Relaxed structures: CsBr

In CsBr, every Cs atom was replaced by K or Rb. Each began in the structure of CsBr, and the atoms and the lattice relaxed within its symmetry.

CsBr (Pm-3m), relaxed in PBEsol (VASP):
{"group": "Pm-3m", "cell": {"a": 4.247}, "sites": [["Br", "1b", 0.5, 0.5, 0.5], ["Cs", "1a", 0, 0, 0]]}

CsBr (Pm-3m), relaxed in LAK (VASP):
{"group": "Pm-3m", "cell": {"a": 4.324}, "sites": [["Br", "1b", 0.5, 0.5, 0.5], ["Cs", "1a", 0, 0, 0]]}

KBr (Pm-3m), relaxed in PBEsol (VASP):
{"group": "Pm-3m", "cell": {"a": 3.936}, "sites": [["Br", "1b", 0.5, 0.5, 0.5], ["K", "1a", 0, 0, 0]]}

KBr (Pm-3m), relaxed in LAK (VASP):
{"group": "Pm-3m", "cell": {"a": 3.963}, "sites": [["Br", "1b", 0.5, 0.5, 0.5], ["K", "1a", 0, 0, 0]]}

RbBr (Pm-3m), relaxed in PBEsol (VASP):
{"group": "Pm-3m", "cell": {"a": 4.075}, "sites": [["Br", "1b", 0.5, 0.5, 0.5], ["Rb", "1a", 0, 0, 0]]}

RbBr (Pm-3m), relaxed in LAK (VASP):
{"group": "Pm-3m", "cell": {"a": 4.118}, "sites": [["Br", "1b", 0.5, 0.5, 0.5], ["Rb", "1a", 0, 0, 0]]}

RbBr (Pm-3m), held on the lattice of CsBr, relaxed in PBEsol (VASP):
{"group": "Pm-3m", "cell": {"a": 4.247}, "sites": [["Br", "1b", 0.5, 0.5, 0.5], ["Rb", "1a", 0, 0, 0]]}

RbBr (Pm-3m), held on the lattice of CsBr, relaxed in PBE (GPAW):
{"group": "Pm-3m", "cell": {"a": 4.393}, "sites": [["Br", "1b", 0.5, 0.5, 0.5], ["Rb", "1a", 0, 0, 0]]}

RbBr (Pm-3m), held on the lattice of CsBr, relaxed in LAK (VASP):
{"group": "Pm-3m", "cell": {"a": 4.325}, "sites": [["Br", "1b", 0.5, 0.5, 0.5], ["Rb", "1a", 0, 0, 0]]}

RbBr (Pm-3m), held on the lattice of CsBr, relaxed in LDA (SIESTA):
{"group": "Pm-3m", "cell": {"a": 4.13}, "sites": [["Br", "1b", 0.5, 0.5, 0.5], ["Rb", "1a", 0, 0, 0]]}
